Relaxed structures: FeZnSnO4

In FeZnSnO4, one Sn atom in 4 was replaced by Nb or Pb. All runs used one cell of 28 atoms, in which the atoms and the lattice relaxed.

FeZnSnO4 (Imma), spin-polarized, relaxed in r2SCAN:
{"group": "Imma", "cell": {"a": 5.968, "b": 6.27, "c": 8.79}, "sites": [["Fe", "4c", 0.25, 0.25, 0.25], ["O", "8h", 0, 0.0141, 0.2336], ["O", "8i", 0.2346, 0.25, 0.0022], ["Sn", "4a", 0, 0, 0], ["Zn", "4e", 0, 0.25, 0.6402]]}

FeZnSnO4 (Imma), spin-polarized, relaxed in PBEsol:
{"group": "Imma", "cell": {"a": 5.861, "b": 6.337, "c": 8.762}, "sites": [["Fe", "4c", 0.25, 0.25, 0.25], ["O", "8h", 0, 0.012, 0.2348], ["O", "8i", 0.2387, 0.25, 0.0077], ["Sn", "4a", 0, 0, 0], ["Zn", "4e", 0, 0.25, 0.6419]]}

FeZnSnO4 (Imma), spin-polarized, relaxed in HSE06:
{"group": "Imma", "cell": {"a": 5.993, "b": 6.254, "c": 8.791}, "sites": [["Fe", "4c", 0.25, 0.25, 0.25], ["O", "8h", 0, 0.0131, 0.2315], ["O", "8i", 0.2322, 0.25, 0.0001], ["Sn", "4a", 0, 0, 0], ["Zn", "4e", 0, 0.25, 0.6411]]}

Nb substituting for Sn in FeZnSnO4 (Imma), 1 in 4, spin-polarized, relaxed in r2SCAN:
{"group": "P2/m", "cell": {"a": 6.276, "b": 6.008, "c": 8.574, "beta": 92.68}, "sites": [["Fe", "4o", 0.2725, 0.2446, 0.7636], ["Nb", "1d", 0.5, 0, 0], ["O", "2m", 0.0358, 0, 0.7601], ["O", "2m", 0.4927, 0, 0.2405], ["O", "2n", 0.0307, 0.5, 0.7375], ["O", "2n", 0.4897, 0.5, 0.7399], ["O", "4o", 0.2436, 0.2324, 0.0081], ["O", "4o", 0.2517, 0.2695, 0.5029], ["Sn", "1a", 0, 0, 0], ["Sn", "1f", 0, 0.5, 0.5], ["Sn", "1h", 0.5, 0.5, 0.5], ["Zn", "2m", 0.2403, 0, 0.3664], ["Zn", "2n", 0.2277, 0.5, 0.1421]]}

Nb substituting for Sn in FeZnSnO4 (Imma), 1 in 4, spin-polarized, relaxed in PBEsol:
{"group": "P2/m", "cell": {"a": 6.331, "b": 5.88, "c": 8.563, "beta": 93.1}, "sites": [["Fe", "4o", 0.277, 0.2292, 0.7637], ["Nb", "1d", 0.5, 0, 0], ["O", "2m", 0.0277, 0, 0.7613], ["O", "2m", 0.4833, 0, 0.2412], ["O", "2n", 0.0332, 0.5, 0.739], ["O", "2n", 0.4942, 0.5, 0.7386], ["O", "4o", 0.2509, 0.2641, 0.5102], ["O", "4o", 0.2517, 0.2359, 0.0018], ["Sn", "1a", 0, 0, 0], ["Sn", "1f", 0, 0.5, 0.5], ["Sn", "1h", 0.5, 0.5, 0.5], ["Zn", "2m", 0.2375, 0, 0.3677], ["Zn", "2n", 0.2275, 0.5, 0.1478]]}

Nb substituting for Sn in FeZnSnO4 (Imma), 1 in 4, spin-polarized, relaxed in HSE06:
{"group": "P2/m", "cell": {"a": 6.265, "b": 6.027, "c": 8.683, "beta": 91.0}, "sites": [["Fe", "4o", 0.2595, 0.249, 0.7564], ["Nb", "1d", 0.5, 0, 0], ["O", "2m", 0.029, 0, 0.7632], ["O", "2m", 0.4954, 0, 0.2294], ["O", "2n", 0.0183, 0.5, 0.7326], ["O", "2n", 0.485, 0.5, 0.7358], ["O", "4o", 0.2454, 0.2301, 0.0051], ["O", "4o", 0.2516, 0.2698, 0.5007], ["Sn", "1a", 0, 0, 0], ["Sn", "1f", 0, 0.5, 0.5], ["Sn", "1h", 0.5, 0.5, 0.5], ["Zn", "2m", 0.2426, 0, 0.3631], ["Zn", "2n", 0.2398, 0.5, 0.14]]}

Pb substituting for Sn in FeZnSnO4 (Imma), 1 in 4, spin-polarized, relaxed in r2SCAN:
{"group": "P2/m", "cell": {"a": 6.429, "b": 6.011, "c": 8.668, "beta": 90.67}, "sites": [["Fe", "4o", 0.2456, 0.2395, 0.2506], ["O", "2m", 0, 0, 0.2433], ["O", "2m", 0.4613, 0, 0.2806], ["O", "2n", 0.0177, 0.5, 0.2684], ["O", "2n", 0.4879, 0.5, 0.2623], ["O", "4o", 0.215, 0.2544, 0.0205], ["O", "4o", 0.2477, 0.2729, 0.494], ["Pb", "1d", 0.5, 0, 0], ["Sn", "1a", 0, 0, 0], ["Sn", "1f", 0, 0.5, 0.5], ["Sn", "1h", 0.5, 0.5, 0.5], ["Zn", "2m", 0.259, 0, 0.6303], ["Zn", "2n", 0.2356, 0.5, 0.8665]]}

Pb substituting for Sn in FeZnSnO4 (Imma), 1 in 4, spin-polarized, relaxed in PBEsol:
{"group": "P2/m", "cell": {"a": 6.413, "b": 5.977, "c": 8.688, "beta": 90.59}, "sites": [["Fe", "4o", 0.2461, 0.2433, 0.2499], ["O", "2m", 0.0019, 0, 0.2425], ["O", "2m", 0.4609, 0, 0.2769], ["O", "2n", 0.0173, 0.5, 0.2677], ["O", "2n", 0.4889, 0.5, 0.2614], ["O", "4o", 0.217, 0.2567, 0.0215], ["O", "4o", 0.2481, 0.2703, 0.4933], ["Pb", "1d", 0.5, 0, 0], ["Sn", "1a", 0, 0, 0], ["Sn", "1f", 0, 0.5, 0.5], ["Sn", "1h", 0.5, 0.5, 0.5], ["Zn", "2m", 0.2587, 0, 0.6328], ["Zn", "2n", 0.2374, 0.5, 0.8651]]}

Pb substituting for Sn in FeZnSnO4 (Imma), 1 in 4, spin-polarized, relaxed in HSE06:
{"group": "P2/m", "cell": {"a": 6.43, "b": 6.024, "c": 8.678, "beta": 90.66}, "sites": [["Fe", "4o", 0.2452, 0.2352, 0.2516], ["O", "2m", 0.0002, 0, 0.757], ["O", "2m", 0.4621, 0, 0.281], ["O", "2n", 0.0193, 0.5, 0.2697], ["O", "2n", 0.4868, 0.5, 0.2644], ["O", "4o", 0.2144, 0.252, 0.0206], ["O", "4o", 0.2472, 0.2742, 0.4938], ["Pb", "1d", 0.5, 0, 0], ["Sn", "1a", 0, 0, 0], ["Sn", "1f", 0, 0.5, 0.5], ["Sn", "1h", 0.5, 0.5, 0.5], ["Zn", "2m", 0.2591, 0, 0.6287], ["Zn", "2n", 0.2325, 0.5, 0.868]]}
